Relaxed structures: Pb2SnSe2Te

In Pb2SnSe2Te, every Pb atom was replaced by Ge, Cd or Hg. Each began in the structure of Pb2SnSe2Te, and the atoms and the lattice relaxed within its symmetry.

Pb2SnSe2Te (I4/mmm), relaxed in LDA (VASP):
{"group": "I4/mmm", "cell": {"a": 4.321, "c": 18.32}, "sites": [["Pb", "4e", 0, 0, 0.1722], ["Se", "4e", 0, 0, 0.338], ["Sn", "2b", 0, 0, 0.5], ["Te", "2a", 0, 0, 0]]}

Hg2SnSe2Te (I4/mmm), held on the lattice of Pb2SnSe2Te, relaxed in LDA (VASP):
{"group": "I4/mmm", "cell": {"a": 4.318, "c": 18.329}, "sites": [["Hg", "4e", 0, 0, 0.1735], ["Se", "4e", 0, 0, 0.3328], ["Sn", "2b", 0, 0, 0.5], ["Te", "2a", 0, 0, 0]]}
